Relaxed structures: KBaTiBiO6

In KBaTiBiO6 at 12 GPa, every Ti atom was replaced by Sn or Hf. Each began in the structure of KBaTiBiO6, and the atoms and the lattice relaxed at 12 GPa within its symmetry.

KBaTiBiO6 (F-43m), at 12 GPa, relaxed in PBEsol+D3(BJ)-ATM (our DFT code):
{"group": "F-43m", "cell": {"a": 7.9}, "sites": [["Ba", "4c", 0.25, 0.25, 0.25], ["Bi", "4a", 0, 0, 0], ["K", "4d", 0.25, 0.25, 0.75], ["O", "24f", 0, 0, 0.2585], ["Ti", "4b", 0, 0, 0.5]]}

KBaSnBiO6 (F-43m), at 12 GPa, relaxed in PBE (Quantum ESPRESSO):
{"group": "F-43m", "cell": {"a": 8.19}, "sites": [["Ba", "4c", 0.25, 0.25, 0.25], ["Bi", "4a", 0, 0, 0], ["K", "4d", 0.25, 0.25, 0.75], ["O", "24f", 0, 0, 0.2523], ["Sn", "4b", 0, 0, 0.5]]}

KBaSnBiO6 (F-43m), at 12 GPa, relaxed in PBEsol+D3(BJ)-ATM (our DFT code):
{"group": "F-43m", "cell": {"a": 8.054}, "sites": [["Ba", "4c", 0.25, 0.25, 0.25], ["Bi", "4a", 0, 0, 0], ["K", "4d", 0.25, 0.25, 0.75], ["O", "24f", 0, 0, 0.2523], ["Sn", "4b", 0, 0, 0.5]]}

KBaHfBiO6 (F-43m), at 12 GPa, relaxed in PBE (Quantum ESPRESSO):
{"group": "F-43m", "cell": {"a": 8.215}, "sites": [["Ba", "4c", 0.25, 0.25, 0.25], ["Bi", "4a", 0, 0, 0], ["Hf", "4b", 0, 0, 0.5], ["K", "4d", 0.25, 0.25, 0.75], ["O", "24f", 0, 0, 0.2517]]}

KBaHfBiO6 (F-43m), at 12 GPa, relaxed in PBEsol+D3(BJ)-ATM (our DFT code):
{"group": "F-43m", "cell": {"a": 8.09}, "sites": [["Ba", "4c", 0.25, 0.25, 0.25], ["Bi", "4a", 0, 0, 0], ["Hf", "4b", 0, 0, 0.5], ["K", "4d", 0.25, 0.25, 0.75], ["O", "24f", 0, 0, 0.2516]]}
